Computed properties of NaLiNi2O4 (C2/m)

The starting structure is that of LiCoO2 (R-3m), with Co replaced by Ni and half of the Li replaced by Na in one ordered arrangement.

Method
Structure relaxed by PBE in the program VASP. Relaxed separately: the machine-learned potential PET-OMat-S.

Computing times, on virtual CPUs of a shared server
Method | k-points | One run
PBE (VASP) | 13×13×7 | 3.4 min on 16 CPUs
PET-OMat-S | n/a | under 1 s on 1 CPU
One run is the wall time to compute the 8-atom cell from scratch, at fixed geometry with those k-points, plus any analysis of its bands, orbitals and charges, which differs between methods.

The density of states is a broadened average over interpolated bands, and can be 20% or more from the value at the Fermi level itself. The orbitals' densities at the program's own Fermi level add up to more than the PBE density of states. Two such values in three are over 10% too low, and some by half. PBE often misses the gap of magnetic compounds like this one. The spins were started parallel, and another order may lie lower.

Structure
The crystal is monoclinic (C2/m). Its primitive cell in JSON:
{"lattice_angstrom": [[5.2278, 0.0001, 0.0002], [4.4592, 2.7286, 0.0002], [-0.668, -0.1882, 5.3322]], "species": ["Li", "O", "O", "O", "O", "Na", "Ni", "Ni"], "fractional": [[0.5, 0.5, 0.5], [0.3508, 0.3508, 0.1476], [0.1425, 0.1425, 0.3755], [0.8575, 0.8575, 0.6245], [0.6492, 0.6492, 0.8524], [0.0, 0.0, 0.0], [0.7473, 0.7473, 0.2562], [0.2527, 0.2527, 0.7438]]}

Properties
Property | PBE | PET-OMat-S
Formation energy (eV/atom) | −1.200 | n/a
Spin moment per atom (μB) | 0.25 | n/a
Volume per atom (Å³) | 9.51 | 9.48
Bulk modulus (GPa) | n/a | 105
Density of states at E_F (states/eV per atom) | 0.13 | n/a

It has no band gap in PBE, and the states at the Fermi level are mainly Ni d and O p.

Stability
At 0 K, PET-OMat-S finds no imaginary vibration in a supercell of 64 atoms.